Crystal record: Al2PBi (I-42d)

The starting structure is a calculated one from the Alexandria database (agm002790828).

Structure relaxed by HSE06 in the program VASP. Relaxed separately: r2SCAN (VASP) and the machine-learned potential PET-MAD-S 1.6.

Computing times, on virtual CPUs of a shared Intel Xeon server
Method | k-points | One run
HSE06 (VASP) | 3×3×3 | 7.6 min on 2 CPUs
r2SCAN (VASP) | 6×6×6 | 4.6 min on 1 CPU
rSCAN (VASP) | 6×6×6 | 2.6 min on 2 CPUs
MS-PBEl (VASP) | 6×6×6 | 3.1 min on 2 CPUs
B3PW91 (VASP) | 3×3×3 | 2.2 min on 12 CPUs
PET-MAD-S 1.6 | n/a | under 1 s on 1 CPU
One run is the wall time to compute the 8-atom cell from scratch, at fixed geometry with those k-points, plus any analysis of its bands, orbitals and charges, which differs between methods. Semilocal runs correct the energies, forces and stresses of HSE06 (VASP) and B3PW91 (VASP) for a coarse k-mesh, and a single run's time leaves them out.

Spin-orbit coupling is left out of the properties listed below, though the crystal holds Bi. The formation energy's elemental references include orthorhombic P. The HSE06 k-mesh is coarse, which can put its gap about 0.05 eV off.

The crystal is tetragonal (I-42d). Its primitive cell in JSON:
{"lattice_angstrom": [[-2.9528, 2.9528, 5.8296], [2.9528, -2.9528, 5.8296], [2.9528, 2.9528, -5.8296]], "species": ["Al", "Al", "Al", "Al", "P", "P", "Bi", "Bi"], "fractional": [[0.5782, 0.625, 0.4532], [0.375, 0.8282, 0.9532], [0.1718, 0.125, 0.5468], [0.875, 0.4218, 0.0468], [0.25, 0.75, 0.5], [0.5, 0.5, 0.0], [0.75, 0.25, 0.5], [0.0, 0.0, 0.0]]}

Band gap (eV): HSE06 gives 1.47, r2SCAN gives 1.20
Formation energy (eV/atom): HSE06 gives −0.325, r2SCAN gives −0.318, PET-MAD-S 1.6 gives −0.300
Volume per atom (Å³): HSE06 gives 25.41, r2SCAN gives 25.50, PET-MAD-S 1.6 gives 25.68
Bulk modulus (GPa): HSE06 gives 65, r2SCAN gives 65, PET-MAD-S 1.6 gives 60

In HSE06 the gap is direct; the valence edge is mainly Bi p and P p. PBEsol+D3(BJ) in the program GPAW disagrees on the formation energy, giving −0.130 eV/atom. The hybrid B3PW91 in the program VASP disagrees on the band gap, giving 1.91 eV.

At 0 K, PBEsol in the program VASP finds no imaginary vibration at the zone centre.